AlInGa3P5 (Cm)

AlInGa3P5 was modelled from In2Ga3P5 (Imm2; itself made from GaP by substitution) by replacing 50% of the In by Al in an ordered pattern.

We optimised the atoms and lattice with plane-wave HSE06 in our DFT code, keeping the symmetry. For comparison we relaxed it with r2SCAN (our DFT code) and the machine-learned potential MACE-MPA-0+D3(BJ).

Computing times, on virtual CPUs of a shared AMD EPYC server
Method | k-points | One run
HSE06 (our DFT code) | 3×3×3 | 3 min on 2 CPUs
r2SCAN (our DFT code) | 3×3×3 | 2 min on 1 CPU
r2SCAN+D3(BJ) (VASP) | 3×3×3 | not given
TASK (VASP) | 3×3×3 | not given
DD-r2SCANH (our DFT code) | 2×2×2 | 63 s on 2 CPUs
MACE-MPA-0+D3(BJ) | n/a | under 1 s on 1 CPU
One run is the wall time to compute the 20-atom cell from scratch, at fixed geometry with those k-points, plus any analysis of its bands, orbitals and charges, which differs between methods. One run of DD-r2SCANH (our DFT code) leaves out the run for its permittivity.

The formation energy's elemental references include orthorhombic P.

data_AlInGa3P5
_symmetry_space_group_name_H-M 'Cm'
_symmetry_Int_Tables_number 8
_cell_length_a 6.793
_cell_length_b 19.66
_cell_length_c 6.794
_cell_angle_alpha 90
_cell_angle_beta 109.41
_cell_angle_gamma 90
loop_
_atom_site_label
_atom_site_fract_x
_atom_site_fract_y
_atom_site_fract_z
P1 0.1285 0.2003 0.3953
P2 0.1105 0.3069 0.866
P3 0.132 0.0944 0.8696
P4 0.1248 0.4008 0.3727
P5 0.6306 0 0.8722
P6 0.1259 0 0.3709
Ga1 0.0007 0.4044 0.9999
Ga2 0.4999 0.4019 0.4995
Ga3 0.0011 0 0.9992
Ga4 0.5005 0 0.4987
In1 0.0011 0.199 0.001
Al1 0.4985 0.1979 0.5005

Band gap (eV): HSE06 gives 2.24, r2SCAN gives 1.85
Formation energy (eV/atom): HSE06 gives −0.511, r2SCAN gives −0.525, MACE-MPA-0+D3(BJ) gives −0.382
Volume per atom (Å³): HSE06 gives 21.40, r2SCAN gives 21.32, MACE-MPA-0+D3(BJ) gives 21.35
Bulk modulus (GPa): MACE-MPA-0+D3(BJ) gives 85

In HSE06 the gap is indirect.

At 0 K, MACE-MPA-0+D3(BJ) finds no imaginary vibration in a supercell of 80 atoms.